Relaxed structures: Mg2RhAu

In Mg2RhAu, one Au atom in 8 was replaced by Cu or Zn. All runs used one cell of 32 atoms, in which the atoms and the lattice relaxed.

Mg2RhAu (P4/mmm), relaxed in SG4 (VASP):
{"group": "P4/mmm", "cell": {"a": 3.231, "c": 6.032}, "sites": [["Au", "1d", 0.5, 0.5, 0.5], ["Mg", "2g", 0, 0, 0.235], ["Rh", "1c", 0.5, 0.5, 0]]}

Mg2RhAu (P4/mmm), relaxed in rVV10+SOC (our DFT code):
{"group": "P4/mmm", "cell": {"a": 3.284, "c": 6.14}, "sites": [["Au", "1d", 0.5, 0.5, 0.5], ["Mg", "2g", 0, 0, 0.2339], ["Rh", "1c", 0.5, 0.5, 0]]}

Mg2RhAu (P4/mmm), relaxed in r2SCAN+SOC (our DFT code):
{"group": "P4/mmm", "cell": {"a": 3.237, "c": 6.054}, "sites": [["Au", "1d", 0.5, 0.5, 0.5], ["Mg", "2g", 0, 0, 0.2349], ["Rh", "1c", 0.5, 0.5, 0]]}

Mg2RhAu (P4/mmm), relaxed in HSE06 (our DFT code):
{"group": "P4/mmm", "cell": {"a": 3.238, "c": 6.088}, "sites": [["Au", "1d", 0.5, 0.5, 0.5], ["Mg", "2g", 0, 0, 0.232], ["Rh", "1c", 0.5, 0.5, 0]]}

Mg2RhAu (P4/mmm), relaxed in HSE12s (our DFT code):
{"group": "P4/mmm", "cell": {"a": 3.231, "c": 6.09}, "sites": [["Au", "1d", 0.5, 0.5, 0.5], ["Mg", "2g", 0, 0, 0.2312], ["Rh", "1c", 0.5, 0.5, 0]]}

Cu substituting for Au in Mg2RhAu (P4/mmm), 1 in 8, relaxed in r2SCAN (our DFT code):
{"group": "I4/mmm", "cell": {"a": 9.131, "c": 12.13}, "sites": [["Au", "2a", 0, 0, 0], ["Au", "4c", 0, 0.5, 0], ["Au", "8h", 0.2475, 0.2475, 0.5], ["Cu", "2b", 0, 0, 0.5], ["Mg", "16n", 0, 0.2484, 0.3678], ["Mg", "16n", 0, 0.2499, 0.1329], ["Rh", "4d", 0, 0.5, 0.25], ["Rh", "4e", 0, 0, 0.2518], ["Rh", "8f", 0.25, 0.25, 0.25]]}

Cu substituting for Au in Mg2RhAu (P4/mmm), 1 in 8, relaxed in PBEsol (VASP):
{"group": "I4/mmm", "cell": {"a": 9.117, "c": 12.048}, "sites": [["Au", "2a", 0, 0, 0], ["Au", "4c", 0, 0.5, 0], ["Au", "8h", 0.2482, 0.2482, 0.5], ["Cu", "2b", 0, 0, 0.5], ["Mg", "16n", 0, 0.2484, 0.3682], ["Mg", "16n", 0, 0.2499, 0.1327], ["Rh", "4d", 0, 0.5, 0.25], ["Rh", "4e", 0, 0, 0.2517], ["Rh", "8f", 0.25, 0.25, 0.25]]}

Cu substituting for Au in Mg2RhAu (P4/mmm), 1 in 8, relaxed in SG4 (VASP):
{"group": "I4/mmm", "cell": {"a": 9.113, "c": 12.05}, "sites": [["Au", "2a", 0, 0, 0], ["Au", "4c", 0, 0.5, 0], ["Au", "8h", 0.2484, 0.2484, 0.5], ["Cu", "2b", 0, 0, 0.5], ["Mg", "16n", 0, 0.2484, 0.3683], ["Mg", "16n", 0, 0.25, 0.1326], ["Rh", "4d", 0, 0.5, 0.25], ["Rh", "4e", 0, 0, 0.2516], ["Rh", "8f", 0.25, 0.25, 0.25]]}

Cu substituting for Au in Mg2RhAu (P4/mmm), 1 in 8, relaxed in rVV10+SOC (our DFT code):
{"group": "I4/mmm", "cell": {"a": 9.262, "c": 12.259}, "sites": [["Au", "2a", 0, 0, 0], ["Au", "4c", 0, 0.5, 0], ["Au", "8h", 0.2474, 0.2474, 0.5], ["Cu", "2b", 0, 0, 0.5], ["Mg", "16n", 0, 0.2483, 0.3678], ["Mg", "16n", 0, 0.2499, 0.133], ["Rh", "4d", 0, 0.5, 0.25], ["Rh", "4e", 0, 0, 0.2521], ["Rh", "8f", 0.25, 0.25, 0.25]]}

Cu substituting for Au in Mg2RhAu (P4/mmm), 1 in 8, relaxed in r2SCAN+SOC (our DFT code):
{"group": "I4/mmm", "cell": {"a": 9.127, "c": 12.094}, "sites": [["Au", "2a", 0, 0, 0], ["Au", "4c", 0, 0.5, 0], ["Au", "8h", 0.2476, 0.2476, 0.5], ["Cu", "2b", 0, 0, 0.5], ["Mg", "16n", 0, 0.2486, 0.3681], ["Mg", "16n", 0, 0.2499, 0.1325], ["Rh", "4d", 0, 0.5, 0.25], ["Rh", "4e", 0, 0, 0.2518], ["Rh", "8f", 0.25, 0.25, 0.25]]}

Cu substituting for Au in Mg2RhAu (P4/mmm), 1 in 8, relaxed in HSE06 (our DFT code):
{"group": "I4/mmm", "cell": {"a": 9.133, "c": 12.167}, "sites": [["Au", "2a", 0, 0, 0], ["Au", "4c", 0, 0.5, 0], ["Au", "8h", 0.2482, 0.2482, 0.5], ["Cu", "2b", 0, 0, 0.5], ["Mg", "16n", 0, 0.2488, 0.3665], ["Mg", "16n", 0, 0.2499, 0.134], ["Rh", "4d", 0, 0.5, 0.25], ["Rh", "4e", 0, 0, 0.2514], ["Rh", "8f", 0.25, 0.25, 0.25]]}

Cu substituting for Au in Mg2RhAu (P4/mmm), 1 in 8, relaxed in HSE12s (our DFT code):
{"group": "I4/mmm", "cell": {"a": 9.113, "c": 12.175}, "sites": [["Au", "2a", 0, 0, 0], ["Au", "4c", 0, 0.5, 0], ["Au", "8h", 0.2481, 0.2481, 0.5], ["Cu", "2b", 0, 0, 0.5], ["Mg", "16n", 0, 0.2489, 0.366], ["Mg", "16n", 0, 0.25, 0.1343], ["Rh", "4d", 0, 0.5, 0.25], ["Rh", "4e", 0, 0, 0.2512], ["Rh", "8f", 0.25, 0.25, 0.25]]}

Zn substituting for Au in Mg2RhAu (P4/mmm), 1 in 8, relaxed in r2SCAN (our DFT code):
{"group": "I4/mmm", "cell": {"a": 9.156, "c": 12.143}, "sites": [["Au", "2a", 0, 0, 0], ["Au", "4c", 0, 0.5, 0], ["Au", "8h", 0.2476, 0.2476, 0.5], ["Mg", "16n", 0, 0.2488, 0.133], ["Mg", "16n", 0, 0.2527, 0.3665], ["Rh", "4d", 0, 0.5, 0.25], ["Rh", "4e", 0, 0, 0.2557], ["Rh", "8f", 0.25, 0.25, 0.25], ["Zn", "2b", 0, 0, 0.5]]}

Zn substituting for Au in Mg2RhAu (P4/mmm), 1 in 8, relaxed in PBEsol (VASP):
{"group": "I4/mmm", "cell": {"a": 9.145, "c": 12.054}, "sites": [["Au", "2a", 0, 0, 0], ["Au", "4c", 0, 0.5, 0], ["Au", "8h", 0.2483, 0.2483, 0.5], ["Mg", "16n", 0, 0.2488, 0.1327], ["Mg", "16n", 0, 0.2527, 0.367], ["Rh", "4d", 0, 0.5, 0.25], ["Rh", "4e", 0, 0, 0.2558], ["Rh", "8f", 0.25, 0.25, 0.25], ["Zn", "2b", 0, 0, 0.5]]}

Zn substituting for Au in Mg2RhAu (P4/mmm), 1 in 8, relaxed in SG4 (VASP):
{"group": "I4/mmm", "cell": {"a": 9.14, "c": 12.056}, "sites": [["Au", "2a", 0, 0, 0], ["Au", "4c", 0, 0.5, 0], ["Au", "8h", 0.2486, 0.2486, 0.5], ["Mg", "16n", 0, 0.2489, 0.1327], ["Mg", "16n", 0, 0.2526, 0.3671], ["Rh", "4d", 0, 0.5, 0.25], ["Rh", "4e", 0, 0, 0.2555], ["Rh", "8f", 0.25, 0.25, 0.25], ["Zn", "2b", 0, 0, 0.5]]}

Zn substituting for Au in Mg2RhAu (P4/mmm), 1 in 8, relaxed in rVV10+SOC (our DFT code):
{"group": "I4/mmm", "cell": {"a": 9.292, "c": 12.262}, "sites": [["Au", "2a", 0, 0, 0], ["Au", "4c", 0, 0.5, 0], ["Au", "8h", 0.2475, 0.2475, 0.5], ["Mg", "16n", 0, 0.2487, 0.133], ["Mg", "16n", 0, 0.2528, 0.3665], ["Rh", "4d", 0, 0.5, 0.25], ["Rh", "4e", 0, 0, 0.256], ["Rh", "8f", 0.25, 0.25, 0.25], ["Zn", "2b", 0, 0, 0.5]]}

Zn substituting for Au in Mg2RhAu (P4/mmm), 1 in 8, relaxed in r2SCAN+SOC (our DFT code):
{"group": "I4/mmm", "cell": {"a": 9.157, "c": 12.092}, "sites": [["Au", "2a", 0, 0, 0], ["Au", "4c", 0, 0.5, 0], ["Au", "8h", 0.2477, 0.2477, 0.5], ["Mg", "16n", 0, 0.2488, 0.1324], ["Mg", "16n", 0, 0.2529, 0.3669], ["Rh", "4d", 0, 0.5, 0.25], ["Rh", "4e", 0, 0, 0.2557], ["Rh", "8f", 0.25, 0.25, 0.25], ["Zn", "2b", 0, 0, 0.5]]}

Zn substituting for Au in Mg2RhAu (P4/mmm), 1 in 8, relaxed in HSE06 (our DFT code):
{"group": "I4/mmm", "cell": {"a": 9.163, "c": 12.165}, "sites": [["Au", "2a", 0, 0, 0], ["Au", "4c", 0, 0.5, 0], ["Au", "8h", 0.2479, 0.2479, 0.5], ["Mg", "16n", 0, 0.2488, 0.1339], ["Mg", "16n", 0, 0.2533, 0.3652], ["Rh", "4d", 0, 0.5, 0.25], ["Rh", "4e", 0, 0, 0.2555], ["Rh", "8f", 0.25, 0.25, 0.25], ["Zn", "2b", 0, 0, 0.5]]}

Zn substituting for Au in Mg2RhAu (P4/mmm), 1 in 8, relaxed in HSE12s (our DFT code):
{"group": "I4/mmm", "cell": {"a": 9.142, "c": 12.174}, "sites": [["Au", "2a", 0, 0, 0], ["Au", "4c", 0, 0.5, 0], ["Au", "8h", 0.2477, 0.2477, 0.5], ["Mg", "16n", 0, 0.2488, 0.1343], ["Mg", "16n", 0, 0.2533, 0.3646], ["Rh", "4d", 0, 0.5, 0.25], ["Rh", "4e", 0, 0, 0.2552], ["Rh", "8f", 0.25, 0.25, 0.25], ["Zn", "2b", 0, 0, 0.5]]}
